Relaxed structures: TiTaO4

Films of TiTaO4 were cut with (001) or (010) faces. Each has the bulk's composition, and bare surfaces. Indices refer to the conventional cell of the ordered crystal (P21/c). On the tetragonal axes of the simpler crystal in which Ti and Ta aren't told apart, (001) is of the type {101} and (010) is of the type {100}. The in-plane lattice was held at the bulk's, and all atoms relaxed.

The (001) surface of TiTaO4 (P21/c), 10.1 Å film, spin-polarized, relaxed in r2SCAN:
24
Lattice="5.6065 0 0 0 4.7168 0 0 0 22.1234" pbc="T T F"
O 2.682 3.413 6.355
O 5.514 3.763 6.594
Ti 4.144 2.588 7.311
Ta 1.487 4.482 7.303
O 3.046 1.007 7.853
O 0.322 1.397 7.973
O 1.541 3.706 9.012
O 4.381 3.317 9.143
Ti 3.147 0.08 9.746
Ta 0.296 2.178 9.72
O 1.942 1.438 10.493
O 4.776 0.93 10.643
O 0.38 3.289 11.481
O 3.215 3.797 11.63
Ti 2.009 2.439 12.378
Ta 4.861 4.536 12.403
O 0.775 0.958 12.98
O 3.615 1.348 13.111
O 4.834 3.756 14.15
O 2.11 3.366 14.271
Ti 1.012 0.229 14.812
Ta 3.669 2.124 14.82
O 5.249 1.404 15.529
O 2.474 1.055 15.768

The (001) surface of TiTaO4 (P21/c), 10.1 Å film, spin-polarized, relaxed in PBEsol (doubtful):
24
Lattice="5.5888 0 0 0 4.7243 0 0 0 22.1234" pbc="T T F"
O 2.878 3.397 6.566
O 0.075 3.709 6.638
Ti 4.342 2.583 7.438
Ta 1.606 4.518 7.41
O 3.157 1.019 7.929
O 0.383 1.388 7.914
O 4.464 3.349 9.13
O 1.659 3.723 9.113
Ti 3.262 0.128 9.807
Ta 0.451 2.182 9.773
O 2.079 1.41 10.625
O 4.87 0.941 10.663
O 0.27 3.303 11.46
O 3.061 3.772 11.498
Ti 1.879 2.49 12.316
Ta 4.689 4.544 12.35
O 0.676 0.987 12.993
O 3.481 1.361 13.01
O 1.983 3.381 14.194
O 4.758 3.75 14.209
Ti 0.798 0.221 14.686
Ta 3.534 2.156 14.713
O 5.065 1.346 15.485
O 2.262 1.035 15.557

The (010) surface of TiTaO4 (P21/c), 9.4 Å film, spin-polarized, relaxed in PBEsol (doubtful):
24
Lattice="5.603 -0.0007 0 -2.4095 5.0427 0 0 0 21.989" pbc="T T F"
O 3.036 1.613 6.474
O -0.91 4.119 6.457
Ti 2.701 0.065 7.491
Ta 4.252 2.597 7.535
O 0.499 3.191 8.215
O 4.463 0.784 8.359
O 1.584 0.652 8.8
O 3.169 3.344 8.838
Ta 1.483 2.454 9.77
Ti -0.031 0.11 9.966
O 1.394 4.291 10.659
O -0.069 1.988 10.807
O 2.733 1.988 11.182
O -1.407 4.291 11.329
Ti 2.77 0.11 12.023
Ta 4.284 2.454 12.219
O 4.385 0.652 13.189
O 0.367 3.344 13.151
O 1.662 0.785 13.63
O 3.3 3.19 13.774
Ti 5.503 0.065 14.498
Ta 1.451 2.598 14.454
O 0.234 1.614 15.515
O 1.891 4.119 15.532
